Relaxed structures: TaSiC2

In TaSiC2, one C atom in 24 (next to 4 Ta) was replaced by N or P. All runs used one cell of 48 atoms, in which the atoms and the lattice relaxed.

N substituting for C (next to 4 Ta) in TaSiC2 (P63mc), 1 in 24, relaxed in PBE (Quantum ESPRESSO):
{"group": "P31m", "cell": {"a": 5.59, "c": 21.909}, "sites": [["C", "1a", 0, 0, 0.2816], ["C", "1a", 0, 0, 0.6685], ["C", "2b", "1/3", "2/3", 0.032], ["C", "2b", "1/3", "2/3", 0.2815], ["C", "2b", "1/3", "2/3", 0.6685], ["C", "3c", 0, 0.3332, 0.395], ["C", "3c", 0, 0.3341, 0.8949], ["C", "3c", 0, 0.6667, 0.7813], ["C", "3c", 0, 0.6669, 0.5324], ["C", "3c", 0, 0.6678, 0.1686], ["N", "1a", 0, 0, 0.0353], ["Si", "1a", 0, 0, 0.3703], ["Si", "1a", 0, 0, 0.7549], ["Si", "2b", "1/3", "2/3", 0.3704], ["Si", "2b", "1/3", "2/3", 0.7549], ["Si", "3c", 0, 0.6667, 0.255], ["Si", "3c", 0, 0.6673, 0.8702], ["Ta", "1a", 0, 0, 0.1269], ["Ta", "2b", "1/3", "2/3", 0.1274], ["Ta", "3c", 0, 0.3285, 0.9937], ["Ta", "3c", 0, 0.3336, 0.494], ["Ta", "3c", 0, 0.6667, 0.6272]]}

P substituting for C (next to 4 Ta) in TaSiC2 (P63mc), 1 in 24, relaxed in PBE (Quantum ESPRESSO):
{"group": "P31m", "cell": {"a": 5.578, "c": 22.22}, "sites": [["C", "1a", 0, 0, 0.2786], ["C", "1a", 0, 0, 0.6665], ["C", "2b", "1/3", "2/3", 0.0271], ["C", "2b", "1/3", "2/3", 0.2866], ["C", "2b", "1/3", "2/3", 0.6667], ["C", "3c", 0, 0.3306, 0.3959], ["C", "3c", 0, 0.3346, 0.8896], ["C", "3c", 0, 0.6279, 0.1732], ["C", "3c", 0, 0.6666, 0.5323], ["C", "3c", 0, 0.6668, 0.7778], ["P", "1a", 0, 0, 0.0578], ["Si", "1a", 0, 0, 0.3707], ["Si", "1a", 0, 0, 0.7517], ["Si", "2b", "1/3", "2/3", 0.3732], ["Si", "2b", "1/3", "2/3", 0.7518], ["Si", "3c", 0, 0.65, 0.258], ["Si", "3c", 0, 0.6682, 0.8657], ["Ta", "1a", 0, 0, 0.1631], ["Ta", "2b", "1/3", "2/3", 0.1231], ["Ta", "3c", 0, 0.3317, 0.9871], ["Ta", "3c", 0, 0.3331, 0.4942], ["Ta", "3c", 0, 0.6666, 0.6256]]}
